Relaxed structures from a DFT study of Si (Fd-3m) with Ga on 0.781% of the Si sites (3.9×10²⁰ cm⁻³); periodic array of neutral dopants, at the undoped r2SCAN lattice

They can include metastable forms, forms that only their symmetry keeps from distorting, and reference structures, such as a clean host or a free molecule. Many lattices were held, and may come from another functional.

A doped cell (1 Ga and 127 Si atoms), relaxed in r2SCAN on the undoped crystal's lattice:
128
Lattice="0 10.8887 10.8887 10.8887 0 10.8887 10.8887 10.8887 0" pbc="T T T"
Si 0.679 0.694 0.682
Si 3.389 3.405 0.682
Si 6.122 6.123 0.678
Si 8.849 8.85 0.678
Si 3.403 0.681 3.399
Si 0.68 3.403 3.401
Si 6.122 3.4 3.4
Si 3.402 6.125 3.403
Si 8.847 6.125 3.403
Si 6.122 8.85 3.405
Si 11.572 8.85 3.4
Si 8.847 11.57 3.403
Si 4.765 4.765 4.763
Si 7.485 7.487 4.765
Si 10.207 10.207 4.763
Si 12.931 12.93 4.762
Si 6.126 0.68 6.124
Si 3.402 3.403 6.124
Si 8.849 3.4 6.128
Si 0.68 6.127 6.125
Si 6.122 6.127 6.128
Si 11.572 6.123 6.128
Si 3.389 8.845 6.123
Si 8.845 8.85 6.128
Si 14.292 8.846 6.124
Si 6.127 11.582 6.123
Si 11.569 11.57 6.124
Si 8.845 14.292 6.125
Si 7.487 4.765 7.485
Si 4.762 7.494 7.487
Si 10.207 7.485 7.485
Si 7.478 10.21 7.487
Si 12.93 10.208 7.486
Si 10.207 12.93 7.486
Si 15.653 12.931 7.486
Si 12.931 15.654 7.486
Si 8.851 0.681 8.847
Si 6.126 3.403 8.847
Si 3.403 6.129 8.847
Si 8.847 6.125 8.848
Si 14.291 6.121 8.847
Si 0.679 8.845 8.834
Si 11.569 8.846 8.847
Si 17.014 8.846 8.847
Ga 3.403 11.569 8.847
Si 8.843 11.569 8.847
Si 14.291 11.569 8.847
Si 6.127 14.293 8.834
Si 11.569 14.292 8.847
Si 8.847 17.014 8.846
Si 11.567 3.405 8.86
Si 6.127 8.845 8.86
Si 10.204 4.768 10.204
Si 7.49 7.482 10.204
Si 12.931 7.484 10.208
Si 4.777 10.195 10.221
Si 10.207 10.209 10.208
Si 15.653 10.208 10.209
Si 7.478 12.929 10.207
Si 12.93 12.931 10.209
Si 18.376 12.93 10.208
Si 10.207 15.653 10.209
Si 15.652 15.654 10.208
Si 12.932 18.382 10.207
Si 8.849 3.403 11.569
Si 6.125 6.127 11.569
Si 11.569 6.123 11.569
Si 3.416 8.845 11.571
Si 8.845 8.847 11.569
Si 14.291 8.846 11.57
Si 6.127 11.556 11.571
Si 11.568 11.569 11.57
Si 17.014 11.57 11.57
Si 8.845 14.289 11.567
Si 14.292 14.292 11.57
Si 11.572 17.016 11.567
Si 12.934 4.768 12.934
Si 10.209 7.487 12.929
Si 15.653 7.485 12.931
Si 7.49 10.212 12.934
Si 12.931 10.209 12.932
Si 18.376 10.207 12.931
Si 4.762 12.929 12.923
Si 10.207 12.931 12.931
Si 15.652 12.93 12.932
Si 21.093 12.926 12.934
Si 7.485 15.652 12.929
Si 12.93 15.653 12.931
Si 18.374 15.652 12.929
Si 10.209 18.376 12.929
Si 15.648 18.371 12.934
Si 12.932 21.098 12.923
Si 8.847 6.125 14.291
Si 6.125 8.847 14.289
Si 11.569 8.847 14.294
Si 8.847 11.568 14.291
Si 14.291 11.569 14.295
Si 11.572 14.289 14.294
Si 17.014 14.292 14.294
Si 14.292 17.014 14.291
Si 12.934 7.482 15.648
Si 10.204 10.212 15.648
Si 18.379 12.926 15.648
Si 15.648 15.657 15.648
Si 15.651 10.21 15.66
Si 7.487 12.931 15.652
Si 12.932 12.929 15.66
Si 10.209 15.652 15.653
Si 21.098 15.652 15.653
Si 12.93 18.374 15.652
Si 18.374 18.375 15.653
Si 15.652 21.097 15.651
Si 8.849 8.847 17.013
Si 11.567 11.556 17.012
Si 14.305 14.293 17.012
Si 17.014 17.011 17.013
Si 12.917 10.195 18.362
Si 10.216 12.929 18.376
Si 15.665 12.943 18.362
Si 12.932 15.645 18.376
Si 18.379 15.657 18.379
Si 15.652 18.373 18.375
Si 21.093 18.371 18.379
Si 18.376 21.097 18.375
Si 12.917 12.943 21.11
Si 15.651 15.645 21.095
Si 18.376 18.374 21.098
Si 21.105 21.098 21.095
